Crystal record: Ta4InC2As (P-6m2)

The starting structure is a calculated one from the Open Quantum Materials Database.

Method
r2SCAN: meta-GGA DFT (our DFT code), gave the structure
HSE06: hybrid DFT (our DFT code), relaxed for itself
PBEsol: plane-wave DFT (our DFT code), relaxed for itself

Computing times, on virtual CPUs of a shared AMD EPYC server
Method | k-points | One run
r2SCAN (our DFT code) | 14×14×3 | 50 s on 1 CPU
PBEsol (our DFT code) | 14×14×3 | 37 s on 1 CPU
MS-B86bl (VASP) | 14×14×3 | not given
r2SCAN+SOC (our DFT code) | 14×14×3 | 1.9 min on 4 CPUs
HSE06 (our DFT code) | 11×11×3 | 39 s on 6 CPUs
RPA@r2SCAN (VASP) | n/a | not given
One run is the wall time to compute the 8-atom cell from scratch, at fixed geometry with those k-points, plus any analysis of its bands, orbitals and charges, which differs between methods. The RPA's time for a cell covers about twenty starts of its program, on the primitive cell and several k-meshes, which count as one run.

The formation energy's elemental references include diamond-cubic C. HSE06 tends to make a metal's bands too wide and its moments too large, so a GGA is often nearer to measurement. The density of states is a broadened average over interpolated bands, and can be 20% or more from the value at the Fermi level itself.

Structure
data_Ta4InC2As
_symmetry_space_group_name_H-M 'P-6m2'
_symmetry_Int_Tables_number 187
_cell_length_a 3.25
_cell_length_b 3.25
_cell_length_c 13.042
_cell_angle_alpha 90
_cell_angle_beta 90
_cell_angle_gamma 120
loop_
_atom_site_label
_atom_site_fract_x
_atom_site_fract_y
_atom_site_fract_z
C1 0.3333 0.6667 0.2673
As1 0 0 0.5
In1 0.6667 0.3333 0
Ta1 0.6667 0.3333 0.3579
Ta2 0 0 0.1814

Stability
At 0 K, PBEsol finds no imaginary vibration at the zone centre. The RPA's numerical error is about 5 meV per atom in a crystal with a clear gap and 15 in one without, or at times three times that, so it doesn't resolve smaller differences. In RPA@r2SCAN (VASP), at the r2SCAN geometry, this crystal's formation energy from the elements is −0.573 eV/atom.

Properties
Property | r2SCAN | HSE06 | PBEsol
Formation energy (eV/atom) | −0.580 | −0.618 | −0.560
Volume per atom (Å³) | 14.91 | 14.79 | 14.64
Bulk modulus (GPa) | 197 | 207 | 208
Density of states at E_F (states/eV per atom) | 0.36 | 0.32 | 0.37
Shear modulus (GPa) | 110 | 118 | 118
Debye temperature from elasticity (K) | 391 | 404 | 403

It has no band gap in r2SCAN, and the states at the Fermi level are mainly Ta d. It has none in HSE06 either.